Computed properties of WRu3 (Pmm2)

This crystal was modelled from WRu3 (P63/mmc) by relaxing it anew from a structure of space group Pmm2.

Method
Our DFT code relaxed the cell in r2SCAN, with our DFT code's soft PAW datasets, plane waves to 500 eV, Gaussian smearing of 0.1 eV. A copy was also relaxed with PBEsol (our DFT code).

Computing times, on virtual CPUs of a shared AMD EPYC server
Method | k-points | One run
r2SCAN (our DFT code) | 14×9×8 | 73 s on 1 CPU
PBEsol (our DFT code) | 14×9×8 | 42 s on 1 CPU
TM (VASP) | 14×9×8 | not given
r2SCAN+SOC (our DFT code) | 14×9×8 | 2.3 min on 1 CPU
HSE06 (our DFT code) | 11×7×7 | 56 s on 4 CPUs
HISS+SOC (our DFT code) | 11×7×7 | 2.5 min on 12 CPUs
One run is the wall time to compute the 4-atom cell from scratch, at fixed geometry with those k-points, plus any analysis of its bands, orbitals and charges, which differs between methods.

The plasma energy is the unscreened one, from the bands' slopes on the Fermi surface, which was sampled on a fine grid of its own, and not on the k-mesh. It is not the plasmon's energy, which is shifted by transitions between bands. Among metals that have been measured, Drude fits to optical data mostly come within 10% of such values for simple and noble metals. They are up to about 40% lower for transition metals and their compounds, and lower still for strongly correlated ones. The mean over directions is a root mean square. Spin-orbit coupling can matter with W: in tests on metals with 5d elements, it lowered the plasma energy by 5% typically and 17% at most. The resistivity is only the part that phonons cause in a perfect, ordered crystal, by the Boltzmann equation with harmonic phonons and no thermal expansion. In tests, half of 74 compounds measured 1.1 to 2 times r2SCAN's value, or 1.2 to 2.1 times PBEsol's, in part from their defects. A quarter measured more, carbides often several times as much, and a few about a third less than was computed. Spin-orbit coupling is left out, and can matter with W: in tests with Ta, W, Re, Ir and Pt, leaving it out put the resistivity 4 to 36% low. The mean over directions is the inverse of the mean conductivity, and is near a polycrystal's value.

Structure
The crystal is orthorhombic (Pmm2). Its primitive cell in extended XYZ format, in Å:
4
Lattice="2.7589 0 0 0 4.3368 0 0 0 4.7084" pbc="T T T"
Ru 0 2.168 1.596
Ru 1.379 0 2.305
Ru 1.379 2.168 3.93
W 0 0 0.003

Properties
Method | Formation energy (eV/atom) | Volume per atom (Å³) | Resistivity from phonons at 300 K (mean over directions), in μΩ cm | Drude plasma energy (mean over directions), in eV
r2SCAN | −0.014 | 14.08 | 16.8 | 6.58
PBEsol | −0.027 | 13.91 | 15.6 | 6.58

It has no band gap in r2SCAN, and the states at the Fermi level are mainly Ru d. It has none in HSE06 or HISS+SOC either.

Stability
At 0 K, r2SCAN finds no imaginary vibration in a supercell of 180 atoms. In r2SCAN another structure, of space group P63/mmc, lies 41 meV/atom lower.